Computed properties of PtAg2Au2 (P2/c)

This crystal was derived from PtAu4 (R-3m; itself made from Au by substitution) by making a 2 + 2 superlattice of Au and Ag (11-20) planes ({110} on the underlying cubic axes).

How was it computed?
The geometry is from PBEsol (VASP, 450 eV cutoff) under symmetry constraints. Values from the machine-learned potential PET-OMat-S follow a separate relaxation.

Computing times, on virtual CPUs of a shared server
Method | k-points | One run
PBEsol (VASP) | 7×6×3 | 3 min on 8 CPUs
PET-OMat-S | n/a | under 1 s on 1 CPU
One run is the wall time to compute the 20-atom cell from scratch, at fixed geometry with those k-points, plus any analysis of its bands, orbitals and charges, which differs between methods.

The density of states is a broadened average over interpolated bands, and can be 20% or more from the value at the Fermi level itself.

What does the calculation predict?
Property | PBEsol | PET-OMat-S
Formation energy (eV/atom) | −0.035 | −0.049
Volume per atom (Å³) | 16.31 | 17.22
Bulk modulus (GPa) | n/a | 132
Density of states within 0.4 eV of E_F (states/eV per atom) | 0.37 | n/a

It has no band gap in PBEsol.

What is known of its stability?
At 0 K, PET-OMat-S finds no imaginary vibration in a supercell of 80 atoms.

Where are the atoms?
data_PtAg2Au2
_symmetry_space_group_name_H-M 'P2/c'
_symmetry_Int_Tables_number 13
_cell_length_a 11.844
_cell_length_b 5.675
_cell_length_c 4.908
_cell_angle_alpha 90
_cell_angle_beta 98.53
_cell_angle_gamma 90
loop_
_atom_site_label
_atom_site_fract_x
_atom_site_fract_y
_atom_site_fract_z
Pt1 0.5 0.6242 0.25
Pt2 0.5 0.1264 0.25
Ag1 0.101 0.6249 0.4494
Au1 0.102 0.1271 0.4489
Ag2 0.3024 0.3758 0.3493
Au2 0.3033 0.1274 0.8491